Relaxed structures: CaCdO2

In CaCdO2, every Cd atom was replaced by Sr or Ba. Each began in the structure of CaCdO2, and the atoms and the lattice relaxed within its symmetry.

CaCdO2 (P4/mmm), relaxed in HSE06 (our DFT code):
{"group": "P4/mmm", "cell": {"a": 3.36, "c": 4.735}, "sites": [["Ca", "1d", 0.5, 0.5, 0.5], ["Cd", "1a", 0, 0, 0], ["O", "1b", 0, 0, 0.5], ["O", "1c", 0.5, 0.5, 0]]}

CaCdO2 (P4/mmm), relaxed in vdW-DF-cx (VASP):
{"group": "P4/mmm", "cell": {"a": 3.355, "c": 4.733}, "sites": [["Ca", "1d", 0.5, 0.5, 0.5], ["Cd", "1a", 0, 0, 0], ["O", "1b", 0, 0, 0.5], ["O", "1c", 0.5, 0.5, 0]]}

CaCdO2 (P4/mmm), relaxed in SCAN+rVV10 (VASP):
{"group": "P4/mmm", "cell": {"a": 3.353, "c": 4.738}, "sites": [["Ca", "1d", 0.5, 0.5, 0.5], ["Cd", "1a", 0, 0, 0], ["O", "1b", 0, 0, 0.5], ["O", "1c", 0.5, 0.5, 0]]}

CaCdO2 (P4/mmm), relaxed in r2SCAN+SOC (VASP):
{"group": "P4/mmm", "cell": {"a": 3.368, "c": 4.75}, "sites": [["Ca", "1d", 0.5, 0.5, 0.5], ["Cd", "1a", 0, 0, 0], ["O", "1b", 0, 0, 0.5], ["O", "1c", 0.5, 0.5, 0]]}

CaCdO2 (P4/mmm), relaxed in HSE12 (VASP):
{"group": "P4/mmm", "cell": {"a": 3.362, "c": 4.736}, "sites": [["Ca", "1d", 0.5, 0.5, 0.5], ["Cd", "1a", 0, 0, 0], ["O", "1b", 0, 0, 0.5], ["O", "1c", 0.5, 0.5, 0]]}

CaCdO2 (P4/mmm), relaxed in LDA (SIESTA):
{"group": "P4/mmm", "cell": {"a": 3.309, "c": 4.672}, "sites": [["Ca", "1d", 0.5, 0.5, 0.5], ["Cd", "1a", 0, 0, 0], ["O", "1b", 0, 0, 0.5], ["O", "1c", 0.5, 0.5, 0]]}

SrCaO2 (P4/mmm), relaxed in vdW-DF-cx (VASP):
{"group": "P4/mmm", "cell": {"a": 3.523, "c": 4.978}, "sites": [["Ca", "1d", 0.5, 0.5, 0.5], ["O", "1b", 0, 0, 0.5], ["O", "1c", 0.5, 0.5, 0], ["Sr", "1a", 0, 0, 0]]}

SrCaO2 (P4/mmm), relaxed in SCAN+rVV10 (VASP):
{"group": "P4/mmm", "cell": {"a": 3.527, "c": 4.99}, "sites": [["Ca", "1d", 0.5, 0.5, 0.5], ["O", "1b", 0, 0, 0.5], ["O", "1c", 0.5, 0.5, 0], ["Sr", "1a", 0, 0, 0]]}

SrCaO2 (P4/mmm), relaxed in r2SCAN+SOC (VASP):
{"group": "P4/mmm", "cell": {"a": 3.54, "c": 5.001}, "sites": [["Ca", "1d", 0.5, 0.5, 0.5], ["O", "1b", 0, 0, 0.5], ["O", "1c", 0.5, 0.5, 0], ["Sr", "1a", 0, 0, 0]]}

BaCaO2 (P4/mmm), unstable to distortion according to a learned potential, relaxed in vdW-DF-cx (VASP):
{"group": "P4/mmm", "cell": {"a": 3.691, "c": 5.2}, "sites": [["Ba", "1a", 0, 0, 0], ["Ca", "1d", 0.5, 0.5, 0.5], ["O", "1b", 0, 0, 0.5], ["O", "1c", 0.5, 0.5, 0]]}

BaCaO2 (P4/mmm), unstable to distortion according to a learned potential, relaxed in SCAN+rVV10 (VASP):
{"group": "P4/mmm", "cell": {"a": 3.699, "c": 5.215}, "sites": [["Ba", "1a", 0, 0, 0], ["Ca", "1d", 0.5, 0.5, 0.5], ["O", "1b", 0, 0, 0.5], ["O", "1c", 0.5, 0.5, 0]]}

BaCaO2 (P4/mmm), unstable to distortion according to a learned potential, relaxed in r2SCAN+SOC (VASP):
{"group": "P4/mmm", "cell": {"a": 3.714, "c": 5.236}, "sites": [["Ba", "1a", 0, 0, 0], ["Ca", "1d", 0.5, 0.5, 0.5], ["O", "1b", 0, 0, 0.5], ["O", "1c", 0.5, 0.5, 0]]}

BaCaO2 (P4/mmm), unstable to distortion according to a learned potential, relaxed in HSE12 (VASP):
{"group": "P4/mmm", "cell": {"a": 3.702, "c": 5.214}, "sites": [["Ba", "1a", 0, 0, 0], ["Ca", "1d", 0.5, 0.5, 0.5], ["O", "1b", 0, 0, 0.5], ["O", "1c", 0.5, 0.5, 0]]}

BaCaO2 (P4/mmm), unstable to distortion according to a learned potential, relaxed in LDA (SIESTA):
{"group": "P4/mmm", "cell": {"a": 3.66, "c": 5.154}, "sites": [["Ba", "1a", 0, 0, 0], ["Ca", "1d", 0.5, 0.5, 0.5], ["O", "1b", 0, 0, 0.5], ["O", "1c", 0.5, 0.5, 0]]}

SrCaO2 (P4/mmm), held on the lattice of CaCdO2, relaxed in HSE06 (our DFT code):
{"group": "P4/mmm", "cell": {"a": 3.36, "c": 4.736}, "sites": [["Ca", "1d", 0.5, 0.5, 0.5], ["O", "1b", 0, 0, 0.5], ["O", "1c", 0.5, 0.5, 0], ["Sr", "1a", 0, 0, 0]]}

SrCaO2 (P4/mmm), held on the lattice of CaCdO2, relaxed in PBEsol (GPAW):
{"group": "P4/mmm", "cell": {"a": 3.345, "c": 4.717}, "sites": [["Ca", "1d", 0.5, 0.5, 0.5], ["O", "1b", 0, 0, 0.5], ["O", "1c", 0.5, 0.5, 0], ["Sr", "1a", 0, 0, 0]]}

SrCaO2 (P4/mmm), held on the lattice of CaCdO2, relaxed in r2SCAN (our DFT code):
{"group": "P4/mmm", "cell": {"a": 3.358, "c": 4.737}, "sites": [["Ca", "1d", 0.5, 0.5, 0.5], ["O", "1b", 0, 0, 0.5], ["O", "1c", 0.5, 0.5, 0], ["Sr", "1a", 0, 0, 0]]}

SrCaO2 (P4/mmm), held on the lattice of CaCdO2, relaxed in vdW-DF-cx (VASP):
{"group": "P4/mmm", "cell": {"a": 3.355, "c": 4.732}, "sites": [["Ca", "1d", 0.5, 0.5, 0.5], ["O", "1b", 0, 0, 0.5], ["O", "1c", 0.5, 0.5, 0], ["Sr", "1a", 0, 0, 0]]}

SrCaO2 (P4/mmm), held on the lattice of CaCdO2, relaxed in SCAN+rVV10 (VASP):
{"group": "P4/mmm", "cell": {"a": 3.353, "c": 4.737}, "sites": [["Ca", "1d", 0.5, 0.5, 0.5], ["O", "1b", 0, 0, 0.5], ["O", "1c", 0.5, 0.5, 0], ["Sr", "1a", 0, 0, 0]]}

SrCaO2 (P4/mmm), held on the lattice of CaCdO2, relaxed in r2SCAN+SOC (VASP):
{"group": "P4/mmm", "cell": {"a": 3.368, "c": 4.75}, "sites": [["Ca", "1d", 0.5, 0.5, 0.5], ["O", "1b", 0, 0, 0.5], ["O", "1c", 0.5, 0.5, 0], ["Sr", "1a", 0, 0, 0]]}

SrCaO2 (P4/mmm), held on the lattice of CaCdO2, relaxed in LDA (SIESTA):
{"group": "P4/mmm", "cell": {"a": 3.309, "c": 4.672}, "sites": [["Ca", "1d", 0.5, 0.5, 0.5], ["O", "1b", 0, 0, 0.5], ["O", "1c", 0.5, 0.5, 0], ["Sr", "1a", 0, 0, 0]]}
